Re3Ge (I4/mmm)

Re3Ge was modelled from Mn3Ge (I4/mmm) by replacing Mn by Re.

Method
Structure relaxed by PBEsol in our DFT code. Also run on that structure: the hybrid HSE06 (our DFT code). Relaxed separately: the machine-learned potential PET-OMat-S and r2SCAN (VASP).

Computing times, on virtual CPUs of a shared AMD EPYC server
Method | k-points | One run
PBEsol (our DFT code) | 15×15×15 | 45 s on 1 CPU
r2SCAN-L (VASP) | 15×15×15 | not given
r2SCAN (VASP) | 15×15×15 | not given
HSE06 (our DFT code) | 12×12×12 | 52 s on 8 CPUs
PET-OMat-S | n/a | under 1 s on 1 CPU
One run is the wall time to compute the 4-atom cell from scratch, at fixed geometry with those k-points, plus any analysis of its bands, orbitals and charges, which differs between methods.

A machine-learned potential finds that this structure, once disturbed, distorts and gains at least 164 meV per atom. The Fermi velocity is from interpolated bands, which at times puts it 10 to 20% too low. HSE06 tends to make a metal's bands too wide and its moments too large, so a GGA is often nearer to measurement. The density of states is a broadened average over interpolated bands, and can be 20% or more from the value at the Fermi level itself.

Structure
The crystal is tetragonal, I4/mmm (No. 139), with a = 3.753 Å, c = 8.199 Å. Its sites are Re 2a (0, 0, 0), 4d (0, 1/2, 1/4); Ge 2b (0, 0, 1/2).

Properties
Property | Method and value
Formation energy (eV/atom) | PBEsol gives 0.364, PET-OMat-S gives 0.389, r2SCAN gives 0.404
Volume per atom (Å³) | PBEsol gives 14.44, PET-OMat-S gives 14.94, r2SCAN gives 14.60
Density of states at E_F (states/eV per atom) | PBEsol gives 1.16, HSE06 gives 0.89, r2SCAN gives 1.06
Highest phonon at Γ (cm⁻¹) | PBEsol gives 200, PET-OMat-S gives 193
Mean Fermi velocity (10⁵ m/s) | PBEsol gives 4.0, HSE06 gives 4.8, r2SCAN gives 4.1

It has no band gap in PBEsol, and the states at the Fermi level are mainly Re d. It has none in HSE06 either.

Stability
At 0 K, PBEsol finds it unstable against strain. In PBEsol it is unstable against its elements.